Crystal record: Ho2Fe14Ga3C2 (C2/m)

The starting structure is Materials Project mp-1224208.

Method
VASP relaxed the atoms and the lattice in PBE, with PBE PAW potentials (C, Fe_pv, Ga_d, Ho_3), a 520 eV cutoff, Gaussian smearing of 0.1 eV and 4×4×4 k-points along the computed cell's own vectors. The spins are collinear and spin–orbit coupling is left out, so no moment has an orbital part. An atom's moment is the part within a sphere round it, so the atoms' moments needn't add up to the cell's. In a test, such moments on V to Ni lay typically 0.2 to 0.4 μB from measured ordered moments. In a test, a search of spin orders like the one below ended with antiparallel spins for three in four known antiferromagnets, and with parallel ones for seven in eight ferromagnets.

Computing times, on virtual CPUs of a shared Intel Xeon server
Method | k-points | Work | Runs | Total CPU time
PBE (VASP) | 4×4×4 | 1 cell of 21 atoms, relaxed | 5 | 27 h
A total includes any relaxation, mostly from another method's geometry, and further runs for band edges, spin states, other properties or references, whose cells and meshes can differ.

The 4f electrons of Ho are frozen in the core, as in Ho³⁺, so no computed moment includes theirs. By Hund's rules the free ion has 10 μB, from spin and orbit together, and a crystal's field can lower that. The PBE formation energy is against the pure elements, each relaxed by the same method, and has no fitted corrections. In a test on known compounds, such values lay typically 0.05 eV per atom from measured enthalpies, and over 0.18 in one case of ten. It doesn't show whether the crystal is stable against other compounds.

Results
Property | Method and value
Net spin moment of the 21-atom cell, without the 4f electrons of Ho | PBE gives 25.61 μB
Formation energy | PBE gives −0.152 eV/atom
Volume | PBE gives 12.71 Å³ per atom

In PBE the state given has parallel spins, and no gap or one of under 0.1 eV. Its spins started with sizes of 3 μB on Fe. The crystal was first relaxed from a start with parallel spins, and two other patterns of signs were then tried at that geometry. The first state is the one given. The nearest other had antiparallel spins that cancel, and lay 80 meV per atom of Fe above it. An order that wasn't tried may lie lower. The relaxation kept the symmetry of the atoms and their starting spins. Any distortions of under 0.02 Å were then averaged out.

Structure
The crystal is monoclinic, C2/m (No. 12), with a = 9.725 Å, b = 8.528 Å, c = 6.511 Å, β = 98.8°. These and the sites are of the conventional cell, and the computed one has 21 atoms.

Element | Site | Position | Spin moment in PBE, without the 4f electrons of Ho (μB)
C | 4f | 1/4, 1/4, 1/2 | −0.13
Fe | 4i | 0.0910, 0, 0.9047 | 2.44
Fe | 4i | 0.3460, 0, 0.1545 | 2.26
Fe | 8j | 0.4013, 0.2492, 0.3456 | 1.78
Fe | 4g | 0, 0.2989, 0 | 2.26
Fe | 8j | 0.1418, 0.1444, 0.2852 | 1.60
Ga | 2c | 0, 0, 1/2 | −0.11
Ga | 4e | 1/4, 1/4, 0 | −0.13
Ho | 4i | 0.6524, 0, 0.3399 | −0.30